Relaxed structures: Pb3SSe2

In Pb3SSe2, every Pb atom was replaced by Ge, Sn or Hg. Each began in the structure of Pb3SSe2, and the atoms and the lattice relaxed within its symmetry.

Pb3SSe2 (C2/c), relaxed in BEEF-vdW (VASP):
{"group": "C2/c", "cell": {"a": 7.596, "b": 13.169, "c": 7.596, "beta": 109.48}, "sites": [["Pb", "4c", 0.25, 0.25, 0], ["Pb", "8f", 0.2407, 0.0804, 0.5019], ["S", "4e", 0, 0.0855, 0.75], ["Se", "4e", 0, 0.2531, 0.25], ["Se", "4e", 0, 0.4174, 0.75]]}

Pb3SSe2 (C2/c), relaxed in CAM-B3LYP (our DFT code):
{"group": "C2/c", "cell": {"a": 7.54, "b": 13.08, "c": 7.533, "beta": 109.43}, "sites": [["Pb", "4c", 0.25, 0.25, 0], ["Pb", "8f", 0.2424, 0.0807, 0.5042], ["S", "4e", 0, 0.0851, 0.75], ["Se", "4e", 0, 0.2528, 0.25], ["Se", "4e", 0, 0.4174, 0.75]]}

Pb3SSe2 (C2/c), relaxed in LDA (CP2K):
{"group": "C2/c", "cell": {"a": 7.28, "b": 12.596, "c": 7.271, "beta": 109.45}, "sites": [["Pb", "4d", 0.25, 0.25, 0.5], ["Pb", "8f", 0.2405, 0.0804, 0.0004], ["S", "4e", 0, 0.086, 0.25], ["Se", "4e", 0, 0.2535, 0.75], ["Se", "4e", 0, 0.4174, 0.25]]}

Pb3SSe2 (C2/c), relaxed in optB88-vdW (SIESTA):
{"group": "C2/c", "cell": {"a": 7.568, "b": 13.107, "c": 7.565, "beta": 109.47}, "sites": [["Pb", "4d", 0.25, 0.25, 0.5], ["Pb", "8f", 0.2402, 0.0803, 0.0004], ["S", "4e", 0, 0.0856, 0.25], ["Se", "4e", 0, 0.2533, 0.75], ["Se", "4e", 0, 0.4173, 0.25]]}

Ge3SSe2 (C2/c), unstable to distortion according to a learned potential, relaxed in r2SCAN (our DFT code):
{"group": "C2/c", "cell": {"a": 6.779, "b": 11.805, "c": 6.798, "beta": 109.5}, "sites": [["Ge", "4d", 0.25, 0.25, 0.5], ["Ge", "8f", 0.2431, 0.0808, 0.0096], ["S", "4e", 0, 0.0874, 0.25], ["Se", "4e", 0, 0.2544, 0.75], ["Se", "4e", 0, 0.4176, 0.25]]}

Ge3SSe2 (C2/c), unstable to distortion according to a learned potential, relaxed in BEEF-vdW (VASP):
{"group": "C2/c", "cell": {"a": 6.907, "b": 12.076, "c": 6.947, "beta": 109.5}, "sites": [["Ge", "4d", 0.25, 0.25, 0.5], ["Ge", "8f", 0.2453, 0.081, 0.0183], ["S", "4e", 0, 0.0903, 0.25], ["Se", "4e", 0, 0.2568, 0.75], ["Se", "4e", 0, 0.4185, 0.25]]}

Ge3SSe2 (C2/c), unstable to distortion according to a learned potential, relaxed in r2SCAN+rVV10 (our DFT code):
{"group": "C2/c", "cell": {"a": 6.752, "b": 11.736, "c": 6.761, "beta": 109.49}, "sites": [["Ge", "4d", 0.25, 0.25, 0.5], ["Ge", "8f", 0.2419, 0.0805, 0.0056], ["S", "4e", 0, 0.0864, 0.25], ["Se", "4e", 0, 0.2535, 0.75], ["Se", "4e", 0, 0.4172, 0.25]]}

Ge3SSe2 (C2/c), unstable to distortion according to a learned potential, relaxed in HSE06 (our DFT code):
{"group": "C2/c", "cell": {"a": 6.781, "b": 11.817, "c": 6.809, "beta": 109.53}, "sites": [["Ge", "4d", 0.25, 0.25, 0.5], ["Ge", "8f", 0.2435, 0.0807, 0.0112], ["S", "4e", 0, 0.0882, 0.25], ["Se", "4e", 0, 0.2553, 0.75], ["Se", "4e", 0, 0.4179, 0.25]]}

Ge3SSe2 (C2/c), unstable to distortion according to a learned potential, relaxed in CAM-B3LYP (our DFT code):
{"group": "C2/c", "cell": {"a": 6.83, "b": 12.367, "c": 7.203, "beta": 109.17}, "sites": [["Ge", "4c", 0.25, 0.25, 0], ["Ge", "8f", 0.2455, 0.4215, 0.4416], ["S", "4e", 0, 0.1066, 0.75], ["Se", "4e", 0, 0.271, 0.25], ["Se", "4e", 0, 0.422, 0.75]]}

Sn3SSe2 (C2/c), relaxed in r2SCAN (our DFT code):
{"group": "C2/c", "cell": {"a": 7.267, "b": 12.648, "c": 7.287, "beta": 109.57}, "sites": [["S", "4e", 0, 0.0873, 0.25], ["Se", "4e", 0, 0.2549, 0.75], ["Se", "4e", 0, 0.4179, 0.25], ["Sn", "4d", 0.25, 0.25, 0.5], ["Sn", "8f", 0.2414, 0.0805, 0.005]]}

Sn3SSe2 (C2/c), relaxed in BEEF-vdW (VASP):
{"group": "C2/c", "cell": {"a": 7.401, "b": 12.865, "c": 7.415, "beta": 109.52}, "sites": [["S", "4e", 0, 0.0866, 0.25], ["Se", "4e", 0, 0.2541, 0.75], ["Se", "4e", 0, 0.4176, 0.25], ["Sn", "4d", 0.25, 0.25, 0.5], ["Sn", "8f", 0.2413, 0.0804, 0.0049]]}

Sn3SSe2 (C2/c), relaxed in r2SCAN+rVV10 (our DFT code):
{"group": "C2/c", "cell": {"a": 7.229, "b": 12.578, "c": 7.248, "beta": 109.58}, "sites": [["S", "4e", 0, 0.0872, 0.25], ["Se", "4e", 0, 0.2548, 0.75], ["Se", "4e", 0, 0.4178, 0.25], ["Sn", "4d", 0.25, 0.25, 0.5], ["Sn", "8f", 0.2409, 0.0804, 0.0034]]}

Sn3SSe2 (C2/c), relaxed in HSE06 (our DFT code):
{"group": "C2/c", "cell": {"a": 7.255, "b": 12.619, "c": 7.273, "beta": 109.57}, "sites": [["S", "4e", 0, 0.0871, 0.25], ["Se", "4e", 0, 0.2547, 0.75], ["Se", "4e", 0, 0.4177, 0.25], ["Sn", "4d", 0.25, 0.25, 0.5], ["Sn", "8f", 0.2412, 0.0804, 0.0046]]}

Sn3SSe2 (C2/c), relaxed in CAM-B3LYP (our DFT code):
{"group": "C2/c", "cell": {"a": 7.337, "b": 13.13, "c": 7.55, "beta": 109.28}, "sites": [["S", "4e", 0, 0.1021, 0.75], ["Se", "4e", 0, 0.2694, 0.25], ["Se", "4e", 0, 0.4233, 0.75], ["Sn", "4c", 0.25, 0.25, 0], ["Sn", "8f", 0.2498, 0.4204, 0.4602]]}

Hg3SSe2 (C2/c), relaxed in PBEsol (our DFT code):
{"group": "C2/c", "cell": {"a": 7.223, "b": 12.826, "c": 7.395, "beta": 117.49}, "sites": [["Hg", "4b", 0, 0.5, 0], ["Hg", "8f", 0.0004, 0.1694, 0.0051], ["S", "4e", 0, 0.2909, 0.25], ["Se", "4e", 0, 0.0407, 0.75], ["Se", "4e", 0, 0.368, 0.75]]}

Hg3SSe2 (C2/c), relaxed in BEEF-vdW (VASP):
{"group": "C2/c", "cell": {"a": 7.639, "b": 14.225, "c": 7.502, "beta": 112.53}, "sites": [["Hg", "4b", 0, 0.5, 0], ["Hg", "8f", 0.0013, 0.1693, 0.0055], ["S", "4e", 0, 0.2792, 0.25], ["Se", "4e", 0, 0.0527, 0.75], ["Se", "4e", 0, 0.38, 0.75]]}

Hg3SSe2 (C2/c), relaxed in r2SCAN+rVV10 (our DFT code):
{"group": "C2/c", "cell": {"a": 7.236, "b": 12.999, "c": 7.394, "beta": 115.88}, "sites": [["Hg", "4a", 0, 0, 0], ["Hg", "8f", 0.0017, 0.3306, 0.4959], ["S", "4e", 0, 0.211, 0.25], ["Se", "4e", 0, 0.1292, 0.75], ["Se", "4e", 0, 0.4567, 0.75]]}

Hg3SSe2 (C2/c), relaxed in HSE06 (our DFT code):
{"group": "C2/c", "cell": {"a": 7.657, "b": 13.973, "c": 7.351, "beta": 112.15}, "sites": [["Hg", "4b", 0, 0.5, 0], ["Hg", "8f", 0.0012, 0.1691, 0.0052], ["S", "4e", 0, 0.2777, 0.25], ["Se", "4e", 0, 0.0543, 0.75], ["Se", "4e", 0, 0.382, 0.75]]}

Hg3SSe2 (C2/c), relaxed in CAM-B3LYP (our DFT code) (doubtful: it relaxed to a cell whose proportions differ from the given one's by over 8%):
{"group": "C2/c", "cell": {"a": 8.012, "b": 14.428, "c": 7.378, "beta": 110.55}, "sites": [["Hg", "4b", 0, 0.5, 0], ["Hg", "8f", 0.0007, 0.1696, 0.0047], ["S", "4e", 0, 0.2732, 0.25], ["Se", "4e", 0, 0.0598, 0.75], ["Se", "4e", 0, 0.3873, 0.75]]}

Sn3SSe2 (C2/c), held on the lattice of Pb3SSe2, relaxed in r2SCAN (our DFT code):
{"group": "C2/c", "cell": {"a": 7.481, "b": 12.974, "c": 7.484, "beta": 109.49}, "sites": [["S", "4e", 0, 0.0974, 0.25], ["Se", "4e", 0, 0.2636, 0.75], ["Se", "4e", 0, 0.4207, 0.25], ["Sn", "4d", 0.25, 0.25, 0.5], ["Sn", "8f", 0.2476, 0.0805, 0.0304]]}

Sn3SSe2 (C2/c), held on the lattice of Pb3SSe2, relaxed in PBEsol (our DFT code):
{"group": "C2/c", "cell": {"a": 7.392, "b": 12.817, "c": 7.394, "beta": 109.5}, "sites": [["S", "4e", 0, 0.0866, 0.25], ["Se", "4e", 0, 0.2542, 0.75], ["Se", "4e", 0, 0.4176, 0.25], ["Sn", "4d", 0.25, 0.25, 0.5], ["Sn", "8f", 0.2417, 0.0805, 0.0063]]}

Sn3SSe2 (C2/c), held on the lattice of Pb3SSe2, relaxed in BEEF-vdW (VASP):
{"group": "C2/c", "cell": {"a": 7.596, "b": 13.168, "c": 7.596, "beta": 109.48}, "sites": [["S", "4e", 0, 0.0948, 0.75], ["Se", "4e", 0, 0.2615, 0.25], ["Se", "4e", 0, 0.4203, 0.75], ["Sn", "4c", 0.25, 0.25, 0], ["Sn", "8f", 0.247, 0.0807, 0.5275]]}

Sn3SSe2 (C2/c), held on the lattice of Pb3SSe2, relaxed in r2SCAN+rVV10 (our DFT code):
{"group": "C2/c", "cell": {"a": 7.435, "b": 12.899, "c": 7.442, "beta": 109.5}, "sites": [["S", "4e", 0, 0.0934, 0.25], ["Se", "4e", 0, 0.2605, 0.75], ["Se", "4e", 0, 0.4198, 0.25], ["Sn", "4d", 0.25, 0.25, 0.5], ["Sn", "8f", 0.2454, 0.0807, 0.0212]]}

Sn3SSe2 (C2/c), held on the lattice of Pb3SSe2, relaxed in HSE06 (our DFT code):
{"group": "C2/c", "cell": {"a": 7.474, "b": 12.962, "c": 7.477, "beta": 109.49}, "sites": [["S", "4e", 0, 0.0976, 0.25], ["Se", "4e", 0, 0.2642, 0.75], ["Se", "4e", 0, 0.421, 0.25], ["Sn", "4d", 0.25, 0.25, 0.5], ["Sn", "8f", 0.2475, 0.0804, 0.0321]]}

Sn3SSe2 (C2/c), held on the lattice of Pb3SSe2, relaxed in CAM-B3LYP (our DFT code):
{"group": "C2/c", "cell": {"a": 7.542, "b": 13.08, "c": 7.532, "beta": 109.43}, "sites": [["S", "4e", 0, 0.1022, 0.75], ["Se", "4e", 0, 0.2694, 0.25], ["Se", "4e", 0, 0.4233, 0.75], ["Sn", "4c", 0.25, 0.25, 0], ["Sn", "8f", 0.2484, 0.4202, 0.458]]}
